Computed properties of ScInCdAl (Pmmm)

ScInCdAl was modelled from ScZnGaAl (Pmmm) by replacing Zn by In, then replacing Ga by Cd.

We optimised the atoms and lattice with plane-wave r2SCAN in our DFT code, keeping the symmetry. For comparison we relaxed it with the hybrid HSE06 (our DFT code), PBEsol (our DFT code) and the machine-learned potential PET-MAD-S 1.6.

Computing times, on virtual CPUs of a shared Intel Xeon server
Method | k-points | One run
r2SCAN (our DFT code) | 9×9×9 | 88 s on 1 CPU
PBEsol (our DFT code) | 9×9×9 | 54 s on 1 CPU
revTPSS (VASP) | 9×9×9 | not given
TM (VASP) | 9×9×9 | not given
HSE06 (our DFT code) | 7×7×7 | 1.7 min on 2 CPUs
PET-MAD-S 1.6 | n/a | 1 s on 1 CPU
One run is the wall time to compute the 4-atom cell from scratch, at fixed geometry with those k-points, plus any analysis of its bands, orbitals and charges, which differs between methods.

HSE06 tends to make a metal's bands too wide and its moments too large, so a GGA is often nearer to measurement. The density of states is a broadened average over interpolated bands, and can be 20% or more from the value at the Fermi level itself.

The crystal is orthorhombic (Pmmm). Its primitive cell in JSON:
{"lattice_angstrom": [[4.3689, 0.0, 0.0], [0.0, 4.333, 0.0], [0.0, 0.0, 4.2713]], "species": ["Al", "Sc", "In", "Cd"], "fractional": [[0.0, 0.5, 0.5], [0.0, 0.0, 0.0], [0.5, 0.0, 0.5], [0.5, 0.5, 0.0]]}

Formation energy (eV/atom): r2SCAN gives −0.364, HSE06 gives −0.353, PBEsol gives −0.357, PET-MAD-S 1.6 gives −0.351
Volume per atom (Å³): r2SCAN gives 20.21, HSE06 gives 20.40, PBEsol gives 19.72, PET-MAD-S 1.6 gives 20.34
Bulk modulus (GPa): HSE06 gives 74, PBEsol gives 79, PET-MAD-S 1.6 gives 70
Density of states at E_F (states/eV per atom): r2SCAN gives 0.32, HSE06 gives 0.27, PBEsol gives 0.35
Shear modulus (GPa): HSE06 gives 49, PBEsol gives 50, PET-MAD-S 1.6 gives 38
Debye temperature from elasticity (K): HSE06 gives 342, PBEsol gives 344, PET-MAD-S 1.6 gives 305
Highest phonon at Γ (cm⁻¹): r2SCAN gives 257, HSE06 gives 252, PBEsol gives 257, PET-MAD-S 1.6 gives 258

It has no band gap in r2SCAN. It has none in HSE06 either.

At 0 K, r2SCAN finds no imaginary vibration at the zone centre.